Relaxed structures: Sr2AuBiO6

In Sr2AuBiO6, every Bi atom was replaced by As or Sb. Each began in the structure of Sr2AuBiO6, and the atoms and the lattice relaxed within its symmetry.

Sr2AuBiO6 (C2/m), relaxed in PBEsol (VASP):
{"group": "C2/m", "cell": {"a": 11.376, "b": 5.575, "c": 5.132, "beta": 112.34}, "sites": [["Au", "2d", 0, 0.5, 0.5], ["Bi", "2a", 0, 0, 0], ["O", "4i", 0.1865, 0, 0.2771], ["O", "8j", 0.0801, 0.2614, 0.8019], ["Sr", "4i", 0.2397, 0.5, 0.2105]]}

Sr2AuAsO6 (C2/m), relaxed in PBEsol (VASP):
{"group": "C2/m", "cell": {"a": 10.611, "b": 5.282, "c": 5.04, "beta": 111.24}, "sites": [["As", "2a", 0, 0, 0], ["Au", "2d", 0, 0.5, 0.5], ["O", "4i", 0.1689, 0, 0.2587], ["O", "8j", 0.0708, 0.2498, 0.8167], ["Sr", "4i", 0.2352, 0.5, 0.2189]]}

Sr2AuSbO6 (C2/m), relaxed in PBEsol (VASP):
{"group": "C2/m", "cell": {"a": 11.057, "b": 5.429, "c": 5.087, "beta": 111.51}, "sites": [["Au", "2d", 0, 0.5, 0.5], ["O", "4i", 0.1789, 0, 0.2714], ["O", "8j", 0.0749, 0.256, 0.8085], ["Sb", "2a", 0, 0, 0], ["Sr", "4i", 0.2376, 0.5, 0.2154]]}

Sr2AuSbO6 (C2/m), relaxed in HSE06 (VASP):
{"group": "C2/m", "cell": {"a": 11.105, "b": 5.426, "c": 5.124, "beta": 112.27}, "sites": [["Au", "2d", 0, 0.5, 0.5], ["O", "4i", 0.1772, 0, 0.2727], ["O", "8j", 0.0714, 0.2554, 0.8075], ["Sb", "2a", 0, 0, 0], ["Sr", "4i", 0.2393, 0.5, 0.2146]]}

Sr2AuSbO6 (C2/m), held on the lattice of Sr2AuBiO6, relaxed in r2SCAN (VASP):
{"group": "C2/m", "cell": {"a": 11.383, "b": 5.598, "c": 5.162, "beta": 112.28}, "sites": [["Au", "2d", 0, 0.5, 0.5], ["O", "4i", 0.1744, 0, 0.2705], ["O", "8j", 0.0716, 0.2548, 0.8092], ["Sb", "2a", 0, 0, 0], ["Sr", "4i", 0.2401, 0.5, 0.2117]]}

Sr2AuSbO6 (C2/m), held on the lattice of Sr2AuBiO6, relaxed in PBEsol (VASP):
{"group": "C2/m", "cell": {"a": 11.376, "b": 5.575, "c": 5.132, "beta": 112.34}, "sites": [["Au", "2d", 0, 0.5, 0.5], ["O", "4i", 0.1761, 0, 0.2716], ["O", "8j", 0.0733, 0.256, 0.8092], ["Sb", "2a", 0, 0, 0], ["Sr", "4i", 0.2409, 0.5, 0.2117]]}

Sr2AuSbO6 (C2/m), held on the lattice of Sr2AuBiO6, relaxed in HSE06 (VASP):
{"group": "C2/m", "cell": {"a": 11.396, "b": 5.57, "c": 5.2, "beta": 113.49}, "sites": [["Au", "2d", 0, 0.5, 0.5], ["O", "4i", 0.175, 0, 0.2736], ["O", "8j", 0.0697, 0.2554, 0.8083], ["Sb", "2a", 0, 0, 0], ["Sr", "4i", 0.2427, 0.5, 0.2121]]}
